Crystal record: Sr2AgSbO6 (I4/m)

Sr2AgSbO6 was derived from Ba2AgSbO6 (I4/m) by replacing Ba by Sr.

Method
Our DFT code relaxed the cell in r2SCAN, with our DFT code's soft PAW datasets, plane waves to 500 eV, Gaussian smearing of 0.02 eV. A copy was also relaxed with the hybrid HSE06 (our DFT code) and PBEsol (our DFT code).

Computing times, on virtual CPUs of a shared AMD EPYC server
Method | k-points | One run
r2SCAN (our DFT code) | 7×7×7 | 49 s on 1 CPU
PBEsol (our DFT code) | 7×7×7 | 26 s on 1 CPU
LAK (VASP) | 7×7×7 | not given
TM (VASP) | 7×7×7 | not given
HSE06 (our DFT code) | 7×7×7 | 39 s on 6 CPUs
DD-r2SCANH (our DFT code) | 4×4×4 | 53 s on 2 CPUs
One run is the wall time to compute the 10-atom cell from scratch, at fixed geometry with those k-points, plus any analysis of its bands, orbitals and charges, which differs between methods. One run of DD-r2SCANH (our DFT code) leaves out the run for its permittivity.

A machine-learned potential finds that this structure, once disturbed, distorts and gains at least 46 meV per atom. Spin-orbit coupling is left out of the properties listed below, though the crystal holds Sb.

Structure
data_Sr2AgSbO6
_symmetry_space_group_name_H-M 'I4/m'
_symmetry_Int_Tables_number 87
_cell_length_a 5.466
_cell_length_b 5.466
_cell_length_c 8.995
_cell_angle_alpha 90
_cell_angle_beta 90
_cell_angle_gamma 90
loop_
_atom_site_label
_atom_site_fract_x
_atom_site_fract_y
_atom_site_fract_z
O1 0 0 0.2834
O2 0.18 0.3208 0
Ag1 0 0 0
Sb1 0 0 0.5
Sr1 0 0.5 0.25

Stability
At 0 K, PBEsol finds almost no stiffness against one strain.

Properties
Property | Method and value
Band gap (eV) | r2SCAN gives 0.98, HSE06 gives 2.23, PBEsol gives 0.80
Formation energy (eV/atom) | r2SCAN gives −1.914, HSE06 gives −1.680, PBEsol gives −1.789
Volume per atom (Å³) | r2SCAN gives 13.44, HSE06 gives 13.36, PBEsol gives 13.33
Bulk modulus (GPa) | r2SCAN gives 126
Harmonic-mean electron mass (m_e) | PBEsol gives 1.097
Harmonic-mean hole mass (m_e) | PBEsol gives 1.49

In r2SCAN the gap is indirect; the valence edge is mainly O p and Ag d; the conduction edge is mainly O p and Ag d. TM in the program VASP disagrees on the harmonic-mean hole mass, giving 1.05 m_e.